Relaxed structures: TaNbO5

In TaNbO5, one O atom in 20 (site 5 of 5) was replaced by N or P. All runs used one cell of 28 atoms, in which the atoms and the lattice relaxed.

N substituting for O (site 5 of 5) in TaNbO5 (Pm), 1 in 20, spin-polarized, relaxed in PBE (VASP):
28
Lattice="0 -7.7773 0 1.9966 -3.8887 6.6053 -7.7191 3.8887 0.0414" pbc="T T T"
O -0.961 0 0.801
O -4.823 -3.889 0.875
O -0.959 -3.889 0.935
O -4.811 0 0.922
O -2.871 -5.834 1.396
Ta -6.746 -3.889 1.366
Ta -2.903 -3.889 1.376
O -2.871 -1.943 1.396
Ta -6.747 0 1.394
Ta -2.882 0 1.362
O -6.748 -1.951 1.486
O -6.748 1.951 1.486
O -2.834 -7.777 3.313
N 0.966 -7.777 3.305
O -2.926 -3.889 3.332
O 0.971 -3.889 3.308
O 1.061 -9.712 5.203
Nb -2.839 -7.777 5.192
Nb 1.003 -7.777 5.22
O 1.061 -5.842 5.203
Nb -2.858 -3.889 5.206
Nb 1.009 -3.889 5.181
O -2.813 -5.831 5.304
O -2.813 -1.946 5.304
O -4.757 -7.777 5.729
O -0.908 -7.777 5.806
O -0.905 -3.889 5.759
O -4.746 -3.889 5.856

P substituting for O (site 5 of 5) in TaNbO5 (Pm), 1 in 20, spin-polarized, relaxed in PBE (VASP):
28
Lattice="0 -7.6706 0 2.2585 -3.8353 6.8754 -7.7191 3.8353 -0.2526" pbc="T T T"
O -1.014 0 0.567
O -4.781 0 0.69
Ta -6.757 -3.835 0.872
O -0.901 -3.835 0.888
O -4.85 -3.835 1.241
O -6.786 -1.933 1.207
Ta -6.697 0 1.24
Ta -2.89 0 1.224
O -6.786 1.933 1.207
O -2.778 -5.76 1.402
Ta -2.958 -3.835 1.433
O -2.778 -1.91 1.402
O -3.073 0 3.187
O -2.694 -3.835 3.402
O 1.108 -3.835 3.413
P -0.063 -7.671 3.546
Nb -2.27 -7.671 4.876
O 1.506 -9.538 5.266
O -2.422 -5.809 5.328
O 1.506 -5.804 5.266
Nb -2.548 -3.835 5.256
Nb 1.348 -3.835 5.326
O -2.422 -1.862 5.328
Nb 1.307 -7.671 5.691
O -4.432 -7.671 5.762
O -0.588 -3.835 5.836
O -4.397 -3.835 5.868
O -0.621 -7.671 6.25
